Orthorhombic Co2AgRu4 from first principles

This crystal was built from Ni2AgCu4 (Imm2; itself made from Cu by substitution) by replacing Cu by Ru, then replacing Ni by Co.

Method
Structure relaxed by PBEsol in the program VASP. Also run on that structure: r2SCAN-L (VASP) and r2SCAN (VASP). Relaxed separately: the machine-learned potential SevenNet-0.

Computing times, on virtual CPUs of a shared Intel Xeon server
Method | k-points | One run
PBEsol (VASP) | 12×12×12 | 4.5 min on 16 CPUs
r2SCAN-L (VASP) | 12×12×12 | 6.5 min on 16 CPUs
r2SCAN (VASP) | 12×12×12 | 46 min on 16 CPUs
SevenNet-0 | n/a | under 1 s on 1 CPU
One run is the wall time to compute the 7-atom cell from scratch, at fixed geometry with those k-points, plus any analysis of its bands, orbitals and charges, which differs between methods.

r2SCAN-L is an orbital-free form of r2SCAN, which takes the density's Laplacian in place of the kinetic energy density. The density of states is a broadened average over interpolated bands, and can be 20% or more from the value at the Fermi level itself. The spins were started parallel, and another order may lie lower.

Properties
Formation energy (eV/atom): PBEsol gives 0.269, SevenNet-0 gives 0.262
Spin moment per atom (μB): PBEsol gives 0.24, r2SCAN-L gives 0.38, r2SCAN gives 0.58
Volume per atom (Å³): PBEsol gives 12.98, SevenNet-0 gives 14.04
Density of states at E_F (states/eV per atom): PBEsol gives 1.18, r2SCAN-L gives 1.16, r2SCAN gives 0.95

It has no band gap in PBEsol, and the states at the Fermi level are mainly Ru d and Co d. In Quantum ESPRESSO, PBEsol gives a spin moment per atom of 0.31 μB.

Stability
At 0 K, SevenNet-0 finds it unstable, with imaginary vibration at the zone centre (down to 72i cm⁻¹). In PBEsol it is unstable against its elements.

Structure
{"space_group": "Imm2 (No. 44)", "abc_angstrom": [2.655, 3.651, 18.75], "angles": [90, 90, 90], "sites": [["Co", "2a", 0, 0, 0.1458], ["Co", "2a", 0, 0, 0.8487], ["Ru", "2a", 0, 0, 0.0112], ["Ru", "2a", 0, 0, 0.5763], ["Ru", "2a", 0, 0, 0.7125], ["Ru", "2a", 0, 0, 0.2805], ["Ag", "2a", 0, 0, 0.4249]]}